Relaxed structures: MgCdZn4O6

The outermost plane of Zn on both faces of a (100) film of MgCdZn4O6 was replaced by Ni, Cu or Sn. The film has 24 atoms in its cell. They relaxed, at the in-plane lattice that an earlier step gave it.

A (100) film of MgCdZn4O6, about 13 Å thick ({001} on the underlying tetragonal axes), relaxed in PBEsol (VASP):
24
Lattice="3.0686 0 0 0 6.1865 0 0 0 24.0663" pbc="T T F"
O 1.534 4.689 6.484
Zn 0 0.071 6.64
O 1.534 1.581 6.636
Zn 0 3.108 6.648
O 0 0.203 8.821
Mg 1.534 1.599 8.8
O 0 2.987 8.784
Cd 1.534 4.685 8.768
O 1.534 1.619 10.948
Zn 0 0.076 10.965
Zn 0 3.125 10.998
O 1.534 4.67 11.05
O 0 0.075 13.017
Zn 1.534 1.62 13.068
O 0 3.126 13.119
Zn 1.534 4.669 13.102
O 1.534 4.542 15.245
Cd 0 0.06 15.298
O 1.534 1.757 15.283
Mg 0 3.146 15.266
Zn 1.534 1.637 17.418
O 0 3.164 17.43
Zn 1.534 4.674 17.426
O 0 0.056 17.583

A (100) film of MgCdZn4O6, about 13 Å thick ({001} on the underlying tetragonal axes), with Ni for the outermost Zn, spin-polarized, relaxed in PBEsol (VASP):
24
Lattice="3.0686 0 0 0 6.1865 0 0 0 24.1002" pbc="T T F"
O 1.534 4.69 6.532
O 1.534 1.585 6.74
Ni 0 3.111 6.748
Ni 0 0.075 6.753
O 0 0.209 8.848
Mg 1.534 1.602 8.813
O 0 2.986 8.821
Cd 1.534 4.686 8.771
Zn 0 0.072 10.984
O 1.534 1.617 10.969
Zn 0 3.128 11.016
O 1.534 4.673 11.064
O 0 0.072 13.036
Zn 1.534 1.617 13.085
O 0 3.128 13.131
Zn 1.534 4.673 13.116
Cd 0 0.059 15.33
O 1.534 1.759 15.28
Mg 0 3.143 15.287
O 1.534 4.536 15.252
Ni 1.534 4.67 17.347
Ni 1.534 1.633 17.352
O 0 3.159 17.361
O 0 0.055 17.568

A (100) film of MgCdZn4O6, about 13 Å thick ({001} on the underlying tetragonal axes), with Cu for the outermost Zn, relaxed in PBEsol (VASP):
24
Lattice="3.0686 0 0 0 6.1865 0 0 0 24.1002" pbc="T T F"
Cu 0 0.018 6.422
O 1.534 4.955 6.402
O 1.534 1.327 6.607
Cu 0 2.866 6.64
O 0 2.935 8.595
Cd 1.534 4.665 8.681
Mg 1.534 1.508 8.815
O 0 0.139 9.016
O 1.534 1.712 10.92
Zn 0 0.056 10.994
Zn 0 3.127 11.059
O 1.534 4.612 11.083
O 0 0.133 13.017
Zn 1.534 1.618 13.041
Zn 1.534 4.689 13.106
O 0 3.033 13.18
O 1.534 4.606 15.084
Mg 0 3.237 15.285
Cd 0 0.079 15.419
O 1.534 1.81 15.505
Cu 1.534 1.879 17.461
O 0 3.418 17.494
Cu 1.534 4.727 17.678
O 0 5.976 17.698

A (100) film of MgCdZn4O6, about 13 Å thick ({001} on the underlying tetragonal axes), with Sn for the outermost Zn, relaxed in PBEsol (VASP):
24
Lattice="3.0686 0 0 0 6.1865 0 0 0 24.1002" pbc="T T F"
Sn 0 6.128 5.517
Sn 0 2.951 6.123
O 1.534 4.608 6.439
O 1.534 1.077 6.655
O 0 2.877 8.274
Mg 1.534 1.439 8.713
Cd 1.534 4.614 8.715
O 0 0.071 9.049
O 1.534 1.765 10.846
Zn 0 0.062 10.983
Zn 0 3.124 11.113
O 1.534 4.584 11.116
O 0 0.161 12.984
Zn 1.534 1.621 12.987
Zn 1.534 4.683 13.117
O 0 2.98 13.254
O 1.534 4.674 15.051
Cd 0 0.131 15.386
Mg 0 3.305 15.388
O 1.534 1.868 15.826
O 0 3.668 17.445
O 0 0.137 17.662
Sn 1.534 1.794 17.977
Sn 1.534 4.803 18.583
